HfSn3Se4S4 (Cm)

HfSn3Se4S4 was modelled from SnS2 (P63mc) by replacing 25% of the Sn by Hf in an ordered pattern, then making a 2 + 2 superlattice of S and Se (100) planes ({0001} on the underlying hexagonal axes).

Structure relaxed by PBE+D3(BJ) in the program VASP.

Computing times, on virtual CPUs of a shared server
Method | k-points | One run
PBE+D3(BJ) (VASP) | 9×5×9 | 5 min on 8 CPUs
r2SCAN+rVV10 (VASP) | 9×5×9 | 6.8 min on 16 CPUs
One run is the wall time to compute the 12-atom cell from scratch, at fixed geometry with those k-points, plus any analysis of its bands, orbitals and charges, which differs between methods.

The density of states is a broadened average over interpolated bands, and can be 20% or more from the value at the Fermi level itself. The orbitals' densities at the program's own Fermi level add up to more than the PBE+D3(BJ) density of states. Two such values in three are over 10% too low, and some by half. The formation energy's elemental references include the S8 molecule.

The crystal is monoclinic, Cm (No. 8), with a = 24.595 Å, b = 3.721 Å, c = 6.516 Å, β = 104.9°. Its sites are Se 2a (0.8737, 0, 0.561), 2a (0.3759, 0, 0.023), 2a (0.9991, 0, 0.000), 2a (0.4994, 0, 0.502); S 2a (0.1288, 0, 0.459), 2a (0.6290, 0, 0.962), 2a (0.2487, 0, 0.240), 2a (0.7468, 0, 0.751); Hf 2a (0.2990, 0, 0.629); Sn 2a (0.8145, 0, 0.155), 2a (0.5673, 0, 0.234), 2a (0.0678, 0, 0.734).

Property | PBE+D3(BJ)
Formation energy (eV/atom) | −0.677
Volume per atom (Å³) | 24.01
Density of states within 0.4 eV of E_F (states/eV per atom) | 0.12

It has no band gap in PBE+D3(BJ).